Relaxed structures: PdAu

Films of PdAu with (001) faces were cut to different thicknesses. Each has the bulk's composition, and bare surfaces. Indices refer to the conventional cell of the ordered crystal (P2/m). On the cubic axes of the simpler crystal in which Pd and Au aren't told apart, (001) is of the type {111}. The in-plane lattice was held at the bulk's, and all atoms relaxed.

PdAu (P2/m), relaxed in PBEsol (Quantum ESPRESSO):
{"group": "P2/m", "cell": {"a": 4.86, "b": 2.817, "c": 6.898, "beta": 90.1}, "sites": [["Au", "1e", 0.5, 0.5, 0], ["Au", "2m", 0.3265, 0, 0.3365], ["Pd", "1a", 0, 0, 0], ["Pd", "2n", 0.1677, 0.5, 0.6697]]}

The (001) surface of PdAu (P2/m), 4.6 Å film, relaxed in PBEsol (Quantum ESPRESSO):
4
Lattice="4.86 0 0 0 2.8175 0 0 0 15.3389" pbc="T T F"
Au 1.592 0 6.476
Pd 4.027 1.409 6.559
Pd 0.834 1.409 8.78
Au 3.268 0 8.863

The (001) surface of PdAu (P2/m), 11.5 Å film, relaxed in PBEsol (Quantum ESPRESSO):
10
Lattice="4.86 0 0 0 2.8175 0 0 0 22.2247" pbc="T T F"
Au 1.605 0 6.489
Pd 4.051 1.409 6.53
Au 3.272 0 8.801
Pd 0.819 1.409 8.828
Pd 0 0 11.112
Au 2.43 1.409 11.112
Au 1.589 0 13.424
Pd 4.041 1.409 13.397
Au 3.256 0 15.735
Pd 0.809 1.409 15.695

The (001) surface of PdAu (P2/m), 18.4 Å film, relaxed in PBEsol (Quantum ESPRESSO):
16
Lattice="4.86 0 0 0 2.8175 0 0 0 29.1105" pbc="T T F"
Au 1.604 0 6.486
Pd 4.051 1.409 6.527
Au 3.277 0 8.797
Pd 0.826 1.409 8.824
Pd 0.01 0 11.111
Au 2.436 1.409 11.109
Au 1.59 0 13.429
Pd 4.047 1.409 13.384
Au 3.271 0 15.682
Pd 0.814 1.409 15.727
Pd 4.851 0 18
Au 2.425 1.409 18.001
Au 1.584 0 20.313
Pd 4.035 1.409 20.287
Au 3.257 0 22.625
Pd 0.81 1.409 22.583
